Relaxed structures: Hf4C3O

One point defect at a time was put into Hf4C3O: C vacancy (site 1 of 2); C interstitial. The perfect cell has 32 atoms. Its lattice was held, and the atoms relaxed.

A neutral C vacancy (site 1 of 2) in Hf4C3O (Cmmm), 32-atom cell, relaxed in r2SCAN:
{"group": "Immm", "cell": {"a": 6.554, "b": 9.22, "c": 13.038}, "sites": [["C", "2d", 0, 0.5, 0], ["C", "4j", 0, 0.5, 0.2511], ["C", "16o", 0.2499, 0.2509, 0.3756], ["Hf", "4g", 0, 0.2538, 0], ["Hf", "4h", 0, 0.2451, 0.5], ["Hf", "8l", 0, 0.2563, 0.25], ["Hf", "8m", 0.2356, 0.5, 0.126], ["Hf", "8m", 0.2466, 0.5, 0.3713], ["O", "2a", 0, 0, 0], ["O", "2c", 0, 0, 0.5], ["O", "4i", 0, 0, 0.2484]]}

A neutral C vacancy (site 1 of 2) in Hf4C3O (Cmmm), 32-atom cell, relaxed in PBEsol:
{"group": "Immm", "cell": {"a": 6.508, "b": 9.162, "c": 12.961}, "sites": [["C", "2d", 0, 0.5, 0], ["C", "4j", 0, 0.5, 0.2513], ["C", "16o", 0.2498, 0.251, 0.3757], ["Hf", "4g", 0, 0.2535, 0], ["Hf", "4h", 0, 0.244, 0.5], ["Hf", "8l", 0, 0.2559, 0.2501], ["Hf", "8m", 0.2369, 0.5, 0.126], ["Hf", "8m", 0.2482, 0.5, 0.3711], ["O", "2a", 0, 0, 0], ["O", "2c", 0, 0, 0.5], ["O", "4i", 0, 0, 0.2482]]}

A neutral C interstitial in Hf4C3O (Cmmm), 32-atom cell, relaxed in r2SCAN:
33
Lattice="-6.5544 0 0 3.2772 -4.6098 6.5192 3.2772 4.6098 6.5192" pbc="T T T"
O 0.001 0.105 1.492
C -3.276 0.066 1.673
Hf -4.763 0.122 3.338
Hf -1.789 0.122 3.338
O 0.001 -0.641 3.81
Hf -3.276 -2.23 4.92
Hf 0.001 -2.31 5.004
C -3.276 0.074 4.97
Hf -3.276 2.357 4.968
Hf 0.001 2.375 4.976
C 0.001 0.125 5.061
Hf -1.574 -4.566 6.573
Hf 1.576 -4.566 6.573
C -1.645 -2.272 6.588
C 1.647 -2.272 6.588
Hf -1.696 0.064 6.575
Hf 1.698 0.064 6.575
C -1.651 2.375 6.6
C 1.652 2.375 6.6
Hf 0.001 -2.266 8.204
Hf 3.278 -2.225 8.188
O 0.001 0.025 8.218
C 3.278 0.054 8.23
Hf 3.278 2.321 8.225
Hf 0.001 2.386 8.226
C 1.622 -2.235 9.833
C 4.934 -2.235 9.833
Hf 1.718 0.044 9.846
Hf 4.838 0.044 9.846
C -1.553 2.253 9.819
C 1.555 2.253 9.819
O 0.001 0.051 11.494
C 3.278 0.054 11.469

A neutral C interstitial in Hf4C3O (Cmmm), 32-atom cell, relaxed in PBEsol:
33
Lattice="-6.5083 0 0 3.2541 -4.5812 6.4805 3.2541 4.5812 6.4805" pbc="T T T"
O 0.001 0.101 1.504
C -3.253 0.066 1.657
Hf -4.731 0.122 3.309
Hf -1.775 0.122 3.309
O 0.001 -0.654 3.793
Hf -3.253 -2.215 4.896
C -3.253 0.075 4.942
Hf -3.253 2.344 4.937
Hf 0.001 2.361 4.942
Hf 0.001 -2.308 4.981
C 0.001 0.118 5.017
Hf -1.571 -4.537 6.532
Hf 1.572 -4.537 6.532
C -1.634 -2.257 6.55
C 1.636 -2.257 6.55
Hf -1.681 0.064 6.54
Hf 1.683 0.064 6.54
C -1.637 2.357 6.558
C 1.638 2.357 6.558
Hf 3.255 -2.213 8.146
Hf 0.001 -2.248 8.155
O 0.001 0.031 8.169
C 3.255 0.054 8.18
Hf 3.255 2.31 8.174
Hf 0.001 2.37 8.171
C 1.611 -2.218 9.776
C 4.899 -2.218 9.776
Hf 1.697 0.046 9.787
Hf 4.813 0.046 9.787
C -1.546 2.248 9.762
C 1.548 2.248 9.762
C 3.255 0.048 11.402
O 0.001 0.054 11.423
